Relaxed structures: Hf3ZrO8

One point defect at a time was put into Hf3ZrO8: O vacancy (site 1 of 6); O vacancy (site 6 of 6); Hf vacancy (site 2 of 2). The perfect cell has 24 atoms. Its lattice was held, and the atoms relaxed.

A neutral O vacancy (site 1 of 6) in Hf3ZrO8 (Amm2), 24-atom cell, relaxed in PBE (VASP):
23
Lattice="0 0 -7.1926 0 7.1959 0 5.2416 -3.5979 3.5963" pbc="T T T"
Hf 2.631 0 -5.368
O 1.024 1.786 -5.376
O 1.024 5.409 -5.376
Zr 5.213 -1.852 -3.596
O 1.58 0 -3.596
O 4.19 0 -3.596
Hf 0.019 1.781 -3.596
Zr 5.213 1.852 -3.596
O 1.676 3.598 -3.596
Hf 0.019 5.415 -3.596
O 3.64 -1.824 -1.865
O 3.64 1.824 -1.865
Hf 2.631 0 -1.825
O 1.024 1.786 -1.817
Hf 2.604 3.598 -1.773
O 1.024 5.409 -1.817
O 1.602 0 0
O 4.239 0 0
O 1.607 3.598 0
O 4.212 3.598 0
Hf 2.604 3.598 1.773
O 3.64 -1.824 1.865
O 3.64 1.824 1.865

A neutral O vacancy (site 6 of 6) in Hf3ZrO8 (Amm2), 24-atom cell, relaxed in PBE (VASP):
23
Lattice="0 0 -7.1926 0 7.1959 0 5.2416 -3.5979 3.5963" pbc="T T T"
O 1.03 1.883 -5.361
O 1.03 5.313 -5.361
Hf 2.585 3.598 -5.338
O 1.598 0 -3.596
O 4.193 0 -3.596
O 4.182 3.598 -3.596
Hf 2.585 3.598 -1.855
O 3.633 -1.795 -1.796
Hf 2.647 0 -1.816
O 3.633 1.795 -1.796
O 1.03 1.883 -1.831
O 1.03 5.313 -1.831
Hf 5.224 -1.814 0
O 1.609 0 0
O 4.272 0 0
Zr 0.017 1.817 0
Hf 5.224 1.814 0
O 1.608 3.598 0
O 4.239 3.598 0
Zr 0.017 5.379 0
O 3.633 -1.795 1.796
Hf 2.647 0 1.816
O 3.633 1.795 1.796

A neutral Hf vacancy (site 2 of 2) in Hf3ZrO8 (Amm2), 24-atom cell, relaxed in PBE (VASP):
{"group": "Imm2", "cell": {"a": 7.193, "b": 7.196, "c": 10.483}, "sites": [["Hf", "2b", 0, 0.5, 0.5071], ["Hf", "8e", 0.2469, 0.2531, 0.2498], ["O", "4c", 0.2277, 0.5, 0.1189], ["O", "4c", 0.2374, 0.5, 0.8458], ["O", "4c", 0.2391, 0, 0.8564], ["O", "4c", 0.2496, 0, 0.1022], ["O", "4d", 0, 0.2365, 0.1443], ["O", "4d", 0, 0.2482, 0.8965], ["O", "4d", 0, 0.2657, 0.6529], ["O", "4d", 0, 0.2747, 0.3823], ["Zr", "2a", 0, 0, 0.0007], ["Zr", "2b", 0, 0.5, 0.995]]}
